Relaxed structures: CaLaCuGa

The outermost plane of Ca on both faces of a (110) film of CaLaCuGa was replaced by Mg, Sr or Ba. The film has 16 atoms in its cell. They relaxed, at the in-plane lattice that an earlier step gave it.

A (110) film of CaLaCuGa, about 10 Å thick, relaxed in PBEsol:
16
Lattice="7.2224 0 0 0 5.107 0 0 0 20.6606" pbc="T T F"
Ca 3.623 2.554 6.268
Ga 1.767 0 6.629
La 0.011 2.554 6.552
Cu 5.438 0 6.955
Cu 1.948 2.554 8.692
Ga 5.3 2.554 8.806
La 3.567 0 9.148
Ca 0.013 0 9.169
Ca 3.625 2.554 11.492
La 7.178 2.554 11.512
Ga 1.689 0 11.854
Cu 5.559 0 11.969
Cu 1.827 2.554 13.705
Ga 5.378 2.554 14.032
La 3.622 0 14.109
Ca 0.012 0 14.393

A (110) film of CaLaCuGa, about 10 Å thick, with Mg for the outermost Ca, relaxed in PBEsol:
16
Lattice="7.2224 0 0 0 5.107 0 0 0 21.1253" pbc="T T F"
Ga 1.991 0 6.753
La 0.071 2.554 6.755
Mg 3.567 2.554 7.03
Cu 5.179 0 7.156
Cu 1.815 2.554 9.105
Ga 5.401 2.554 9.107
Ca 0.041 0 9.297
La 3.601 0 9.43
La 7.212 2.554 11.695
Ca 3.653 2.554 11.829
Ga 1.79 0 12.018
Cu 5.426 0 12.021
Cu 1.568 2.554 13.97
Mg 7.178 0 14.095
La 3.682 0 14.371
Ga 5.603 2.554 14.373

A (110) film of CaLaCuGa, about 10 Å thick, with Sr for the outermost Ca, relaxed in PBEsol:
16
Lattice="7.2224 0 0 0 5.107 0 0 0 21.1253" pbc="T T F"
Sr 3.647 2.554 6.197
La 0.008 2.554 6.812
Ga 1.66 0 6.878
Cu 5.565 0 7.186
Cu 2.004 2.554 8.883
Ga 5.249 2.554 9.005
La 3.545 0 9.329
Ca 7.211 0 9.456
Ca 3.6 2.554 11.669
La 7.156 2.554 11.796
Ga 1.638 0 12.121
Cu 5.615 0 12.242
Cu 1.954 2.554 13.94
Ga 5.272 2.554 14.247
La 3.619 0 14.313
Sr 0.036 0 14.928

A (110) film of CaLaCuGa, about 10 Å thick, with Ba for the outermost Ca, relaxed in PBEsol:
16
Lattice="7.2224 0 0 0 5.107 0 0 0 21.1253" pbc="T T F"
Ba 3.708 2.554 5.847
La 0.022 2.554 6.847
Ga 1.836 0 6.944
Cu 5.372 0 7.242
Cu 2.157 2.554 8.771
Ga 5.096 2.554 8.91
Ca 7.184 0 9.396
La 3.515 0 9.483
La 7.126 2.554 11.642
Ca 3.573 2.554 11.729
Ga 1.485 0 12.215
Cu 5.768 0 12.354
Cu 1.761 2.554 13.884
Ga 5.447 2.554 14.182
La 3.633 0 14.278
Ba 0.096 0 15.278
